Computed properties of Cs2RbInF4 (P2/m)

Cs2RbInF4 was built from Cs2RbTlF4 (P2/m) by replacing Tl by In.

Our DFT code relaxed the cell in HSE06, with our DFT code's soft PAW datasets, plane waves to 420 eV, Gaussian smearing of 0.02 eV. A copy was also relaxed with r2SCAN (our DFT code) and the machine-learned potential PET-MAD-S 1.6+D3(BJ).

Computing times, on virtual CPUs of a shared AMD EPYC server
Method | k-points | One run
HSE06 (our DFT code) | 4×7×4 | 92 s on 2 CPUs
r2SCAN (our DFT code) | 4×7×4 | 52 s on 1 CPU
SCAN (VASP) | 4×7×4 | not given
HSE12s (our DFT code) | 2×4×2 | 48 s on 1 CPU
HSE06+BSE (VASP) | 3×5×3 | not given
PET-MAD-S 1.6+D3(BJ) | n/a | under 1 s on 1 CPU
One run is the wall time to compute the 8-atom cell from scratch, at fixed geometry with those k-points, plus any analysis of its bands, orbitals and charges, which differs between methods. Semilocal runs correct the energies, forces and stresses of HSE12s (our DFT code) for a coarse k-mesh, and a single run's time leaves them out. The time of a method with +BSE in its name includes its semilocal bands and screening, but not the run whose gap it borrows.

A machine-learned potential finds that this structure, once disturbed, distorts and gains at least 36 meV per atom.

data_Cs2RbInF4
_symmetry_space_group_name_H-M 'P2/m'
_symmetry_Int_Tables_number 10
_cell_length_a 7.156
_cell_length_b 4.141
_cell_length_c 7.167
_cell_angle_alpha 90
_cell_angle_beta 109.14
_cell_angle_gamma 90
loop_
_atom_site_label
_atom_site_fract_x
_atom_site_fract_y
_atom_site_fract_z
F1 0.2478 0 0.7309
F2 0.2559 0.5 0.2673
Rb1 0 0.5 0.5
Cs1 0 0 0
Cs2 0.5 0.5 0
In1 0.5 0 0.5

Cs has 6 F at 2.99 to 3.02 Å; Rb has 6 F at 2.85 to 2.87 Å; In has 6 F at 2.82 to 2.87 Å.

Property | HSE06 | r2SCAN | PET-MAD-S 1.6+D3(BJ)
Band gap (eV) | 4.22 | 3.40 | n/a
Formation energy (eV/atom) | −2.390 | −2.536 | −2.590
Volume per atom (Å³) | 25.08 | 24.26 | 23.84
Bulk modulus (GPa) | n/a | n/a | 31
Harmonic-mean electron mass (m_e) | n/a | 0.624 | n/a
Shear modulus (GPa) | n/a | n/a | 12

In HSE06 the gap is indirect. Excitons were added by the Bethe-Salpeter equation (HSE06+BSE, in VASP), on PBEsol bands moved rigidly to the gap of HSE06. In tests, such excitons' binding energies lay up to 35% above those of published calculations. The ions are held still. In a polar crystal their screening weakens the real binding, at times severalfold if it is well under 1 eV. The equation's k-mesh and limited bands can put its refractive index 5% off, or 10% near the absorption edge. HSE06's gap is often 1 to 3 eV too narrow in a wide-gap crystal, and about 1 eV in a thin film, which puts the excitons too low by as much, and an index up to 15% too high. In HSE06+BSE, the lowest direct exciton's binding energy is 1.23 eV, the lowest bright exciton's energy is 3.25 eV and the mean refractive index at 589 nm is 1.91. The binding energy counts from the smallest direct gap, and that exciton is bright.

At 0 K, HSE06 finds it unstable, with imaginary vibration at the zone centre (down to 86i cm⁻¹).